Crystal record: SnPt3S2Se6 (P2/m)

The starting structure is that of PtSe2 (P-3m1), with 1/4 of the Pt replaced by Sn and 1/4 of the Se replaced by S in one ordered arrangement.

Method
We optimised the atoms and lattice with plane-wave PBE+D3(BJ) in VASP, keeping the symmetry.

Computing times, on virtual CPUs of a shared server
Method | k-points | One run
PBE+D3(BJ) (VASP) | 7×9×3 | 6.2 min on 2 CPUs
One run is the wall time to compute the 12-atom cell from scratch, at fixed geometry with those k-points, plus any analysis of its bands, orbitals and charges, which differs between methods.

The density of states is a broadened average over interpolated bands, and can be 20% or more from the value at the Fermi level itself. The formation energy's elemental references include the S8 molecule.

Structure
The crystal is monoclinic (P2/m). Its primitive cell in extended XYZ format, in Å:
12
Lattice="5.165 0 -0.0261 0 3.7319 0 -0.053 0 12.9321" pbc="T T T"
S 1.072 1.866 1.091
S 4.04 1.866 11.815
Se 1.235 0 4.053
Se 3.661 0 2.012
Se 1.517 1.866 7.695
Se 3.595 1.866 5.211
Se 1.451 0 10.894
Se 3.877 0 8.853
Sn -0.027 0 6.466
Pt 0 0 0
Pt 4.98 1.866 3.099
Pt 0.132 1.866 9.807

Properties
Method | Formation energy (eV/atom) | Volume per atom (Å³) | Density of states within 0.4 eV of E_F (states/eV per atom)
PBE+D3(BJ) | −0.393 | 20.77 | 0.15

It has no band gap in PBE+D3(BJ), and the states at the Fermi level are mainly Se p and Pt d.